Orthorhombic Na2CoSi2O6 from first principles

The starting structure is that of Na2ZnSi2O6 (Fdd2), with Zn replaced by Co.

VASP relaxed the atoms and the lattice in PBE+U, with PBE PAW potentials (O, Na_pv, Si, Co), a 520 eV cutoff, Gaussian smearing of 0.05 eV, U = 3.32 eV on Co d and 4×4×4 k-points along the computed cell's own vectors. r2SCAN was run once at that geometry, with no U, from the same starting spins. The spins are collinear and spin–orbit coupling is left out, so no moment has an orbital part. An atom's moment is the part within a sphere round it, so the atoms' moments needn't add up to the cell's. In a test, such moments on V to Ni lay typically 0.2 to 0.4 μB from measured ordered moments. In a test, a search of spin orders like the one below ended with antiparallel spins for three in four known antiferromagnets, and with parallel ones for seven in eight ferromagnets.

Computing times, on virtual CPUs of a shared Intel Xeon server
Method | k-points | Work | Runs | Total CPU time
PBE+U (VASP) | 4×4×4 | 1 cell of 22 atoms, relaxed | 3 | 57 min
r2SCAN (VASP) | 4×4×4 | 1 cell of 22 atoms, fixed geometry | 1 | 44 min
A total includes any relaxation, mostly from another method's geometry, and further runs for band edges, spin states, other properties or references, whose cells and meshes can differ.

The PBE+U formation energy is against the pure elements, each relaxed by the same method but with no U on Co. It includes the fitted corrections of Wang et al. (2021) that the Materials Project uses: −0.687 eV for each O and −1.638 eV for each Co. In a test on known compounds, such values lay typically 0.05 eV per atom from measured enthalpies, and over 0.18 in one case of ten. It doesn't show whether the crystal is stable against other compounds.

Property | Method and value
Net spin moment of the 22-atom cell | PBE+U gives 6.00 μB, r2SCAN gives 6.00 μB
Formation energy | PBE+U gives −2.627 eV/atom
Volume | PBE+U gives 13.42 Å³ per atom

In PBE+U the state given has parallel spins, and a gap at the computed k-points. Its spins started with sizes of 4 μB on Co. The crystal was first relaxed from a start with parallel spins, and one other pattern of signs was then tried at that geometry. The first state is the one given. The other had antiparallel spins that cancel, and lay within 1 meV per atom of Co of it, above or below. So small a difference leaves the true order open. The relaxation kept the symmetry of the atoms and their starting spins. Any distortions of under 0.02 Å were then averaged out.

The crystal is orthorhombic (Fdd2). Its 22-atom cell in POSCAR format:
Na2CoSi2O6
1.0
-3.6207 0 -3.7543
3.6207 0 -3.7543
-3.6207 -10.8568 0
O Na Si Co
12 4 4 2
Direct
0.0965 0.6942 0.0366
0.6942 0.0965 0.9634
0.4076 0.8831 0.5366
0.8831 0.4076 0.4634
0.0386 0.0776 0.2407
0.0776 0.0386 0.7593
0.587 0.0293 0.7407
0.0293 0.587 0.2593
0.4959 0.7493 0.1564
0.7493 0.4959 0.8436
0.4022 0.3429 0.3436
0.3429 0.4022 0.6564
0.7102 0.3358 0.1551
0.3358 0.7102 0.8449
0.9307 0.6153 0.6551
0.6153 0.9307 0.3449
0.18 0.7735 0.1668
0.7735 0.18 0.8332
0.3567 0.0968 0.6668
0.0968 0.3567 0.3332
0.7525 0.7525 0
0.5025 0.5025 0.5

Spin moments in μB, in the same order of atoms:
PBE+U: 0.04 0.04 0.04 0.04 0.00 0.00 0.00 0.00 0.04 0.04 0.04 0.04 0.00 0.00 0.00 0.00 0.01 0.01 0.01 0.01 2.70 2.70
r2SCAN: 0.06 0.06 0.06 0.06 0.00 0.00 0.00 0.00 0.05 0.05 0.05 0.05 0.00 0.00 0.00 0.00 0.01 0.01 0.01 0.01 2.64 2.64